Relaxed structures: InBr

In InBr, one Br atom in 12 was replaced by S or Te. All runs used one cell of 24 atoms, in which the atoms and the lattice relaxed.

S substituting for Br in InBr (Cmcm), 1 in 12, relaxed in PBE (VASP):
{"group": "Amm2", "cell": {"a": 8.792, "b": 14.072, "c": 12.546}, "sites": [["Br", "2b", 0.5, 0, 0.4794], ["Br", "4c", 0.2426, 0, 0.1865], ["Br", "4d", 0, 0.1725, 0.9864], ["Br", "4e", 0.5, 0.1634, 0.9861], ["Br", "8f", 0.2536, 0.1667, 0.6831], ["In", "2a", 0, 0, 0.7091], ["In", "2b", 0.5, 0, 0.7286], ["In", "4c", 0.2512, 0, 0.9407], ["In", "4d", 0, 0.1675, 0.2218], ["In", "4e", 0.5, 0.1689, 0.2269], ["In", "8f", 0.2252, 0.145, 0.4423], ["S", "2a", 0, 0, 0.4847]]}

Te substituting for Br in InBr (Cmcm), 1 in 12, relaxed in PBE (VASP):
{"group": "Amm2", "cell": {"a": 8.926, "b": 14.136, "c": 12.543}, "sites": [["Br", "2b", 0.5, 0, 0.4801], ["Br", "4c", 0.2483, 0, 0.1838], ["Br", "4d", 0, 0.1687, 0.9816], ["Br", "4e", 0.5, 0.1615, 0.9848], ["Br", "8f", 0.2557, 0.1666, 0.6854], ["In", "2a", 0, 0, 0.7156], ["In", "2b", 0.5, 0, 0.7275], ["In", "4c", 0.2482, 0, 0.9408], ["In", "4d", 0, 0.1637, 0.2237], ["In", "4e", 0.5, 0.1699, 0.2288], ["In", "8f", 0.2472, 0.1606, 0.4442], ["Te", "2a", 0, 0, 0.4716]]}
